Relaxed structures: Hf2ZrCN

In Hf2ZrCN, every N atom was replaced by P or As. Each began in the structure of Hf2ZrCN, and the atoms and the lattice relaxed within its symmetry.

Hf2ZrCN (R3m), relaxed in TPSS (VASP):
{"group": "R3m", "cell": {"a": 3.272, "c": 23.749}, "sites": [["C", "3a", 0, 0, 0.5044], ["Hf", "3a", 0, 0, 0.003], ["Hf", "3a", 0, 0, 0.2205], ["N", "3a", 0, 0, 0.3839], ["Zr", "3a", 0, 0, 0.7771]]}

Hf2ZrCP (R3m), relaxed in PBEsol (VASP):
{"group": "R3m", "cell": {"a": 3.398, "c": 25.14}, "sites": [["C", "3a", 0, 0, 0.492], ["Hf", "3a", 0, 0, 0.009], ["Hf", "3a", 0, 0, 0.7812], ["P", "3a", 0, 0, 0.6141], ["Zr", "3a", 0, 0, 0.2147]]}

Hf2ZrCAs (R3m), relaxed in PBEsol (VASP):
{"group": "R3m", "cell": {"a": 3.381, "c": 26.225}, "sites": [["As", "3a", 0, 0, 0.3859], ["C", "3a", 0, 0, 0.5079], ["Hf", "3a", 0, 0, 0.2198], ["Hf", "3a", 0, 0, 0.9842], ["Zr", "3a", 0, 0, 0.7912]]}

Hf2ZrCAs (R3m), relaxed in TPSS (VASP):
{"group": "R3m", "cell": {"a": 3.403, "c": 26.455}, "sites": [["As", "3a", 0, 0, 0.6142], ["C", "3a", 0, 0, 0.4922], ["Hf", "3a", 0, 0, 0.0162], ["Hf", "3a", 0, 0, 0.7798], ["Zr", "3a", 0, 0, 0.2087]]}
